Orthorhombic Li2YScTe4 from first principles

This crystal was built from Li2YScSe4 (P2/m) by replacing Se by Te, then rearranging the Li and Y atoms into a pattern of space group Imma.

How was it computed?
VASP relaxed the cell in r2SCAN, with PBE PAW potentials (Li_sv, Sc_sv, Y_sv, Te), a 520 eV cutoff, Gaussian smearing of 0.1 eV. That geometry also served for the hybrid HSE06 (VASP). A copy was also relaxed with PBEsol (Quantum ESPRESSO).

Computing times, on virtual CPUs of a shared Intel Xeon server
Method | k-points | One run
r2SCAN (VASP) | 5×5×5 | not given
r2SCAN (GPAW) | 5×5×5 | 54 min on 8 CPUs
PBEsol (Quantum ESPRESSO) | 5×5×5 | not given
MN12-SX (VASP) | 3×3×3 | not given
HSE06 (VASP) | 3×3×3 | not given
One run is the wall time to compute the 16-atom cell from scratch, at fixed geometry with those k-points, plus any analysis of its bands, orbitals and charges, which differs between methods.

Spin-orbit coupling is left out of the properties listed below, though the crystal holds Te.

Where are the atoms?
The crystal is orthorhombic (Imma). Its primitive cell in POSCAR format:
Li2YScTe4
1.0
0 8.4796 0
2.4256 -4.2398 -7.0043
-7.4124 4.2398 -0.0065
Li Y Sc Te
4 2 2 8
Direct
0 0 0
0.5 0 0
0 0.5 0
0 0 0.5
0.5 0.5 0
0.5 0 0.5
0 0.5 0.5
0.5 0.5 0.5
0.7606 0.2541 0.7459
0.2475 0.2541 0.7459
0.2394 0.7459 0.2541
0.7525 0.7459 0.2541
0.2466 0.7381 0.7448
0.7534 0.7448 0.7381
0.2466 0.2552 0.2619
0.7534 0.2619 0.2552

What does the calculation predict?
Property | Method and value
Band gap (eV) | r2SCAN gives 0.96, HSE06 gives 1.35, PBEsol gives 0.41
Formation energy (eV/atom) | r2SCAN gives −1.468, PBEsol gives −1.242
Volume per atom (Å³) | r2SCAN gives 27.52, PBEsol gives 26.17
Harmonic-mean electron mass (m_e) | r2SCAN gives 0.444

In r2SCAN the gap is direct in this ordered cell; the valence edge is mainly Te p; the conduction edge is mainly Sc d and Y d.

What is known of its stability?
At 0 K, the machine-learned potential SevenNet-l3i5 finds no imaginary vibration at the zone centre.